Relaxed structures: CaSe

In CaSe, a fraction x of the Se atoms was replaced by Te. Every composition used one cell of 8 atoms with 4 of these sites, and the atoms and the lattice relaxed.

CaSe (Fm-3m), relaxed in SCAN (VASP):
{"group": "Fm-3m", "cell": {"a": 5.939}, "sites": [["Ca", "4a", 0, 0, 0], ["Se", "4b", 0, 0, 0.5]]}

Ca4TeSe3 (Pm-3m), relaxed in PBEsol (Quantum ESPRESSO):
{"group": "Pm-3m", "cell": {"a": 5.988}, "sites": [["Ca", "1a", 0, 0, 0], ["Ca", "3c", 0, 0.5, 0.5], ["Se", "3d", 0, 0, 0.5], ["Te", "1b", 0.5, 0.5, 0.5]]}

Ca2TeSe (P4/mmm), relaxed in PBEsol (Quantum ESPRESSO):
{"group": "P4/mmm", "cell": {"a": 4.311, "c": 6.098}, "sites": [["Ca", "1a", 0, 0, 0], ["Ca", "1d", 0.5, 0.5, 0.5], ["Se", "1c", 0.5, 0.5, 0], ["Te", "1b", 0, 0, 0.5]]}

Ca2TeSe (P4/mmm), relaxed in LDA (VASP):
{"group": "P4/mmm", "cell": {"a": 4.263, "c": 6.03}, "sites": [["Ca", "1a", 0, 0, 0], ["Ca", "1d", 0.5, 0.5, 0.5], ["Se", "1c", 0.5, 0.5, 0], ["Te", "1b", 0, 0, 0.5]]}

Ca2TeSe (P4/mmm), relaxed in SCAN (VASP):
{"group": "P4/mmm", "cell": {"a": 4.371, "c": 6.181}, "sites": [["Ca", "1a", 0, 0, 0], ["Ca", "1d", 0.5, 0.5, 0.5], ["Se", "1c", 0.5, 0.5, 0], ["Te", "1b", 0, 0, 0.5]]}

Ca2TeSe (P4/mmm), relaxed in PBE (CP2K):
{"group": "P4/mmm", "cell": {"a": 4.386, "c": 6.203}, "sites": [["Ca", "1a", 0, 0, 0], ["Ca", "1d", 0.5, 0.5, 0.5], ["Se", "1c", 0.5, 0.5, 0], ["Te", "1b", 0, 0, 0.5]]}

CaTe (Fm-3m), relaxed in SCAN (VASP):
{"group": "Fm-3m", "cell": {"a": 6.38}, "sites": [["Ca", "4a", 0, 0, 0], ["Te", "4b", 0, 0, 0.5]]}
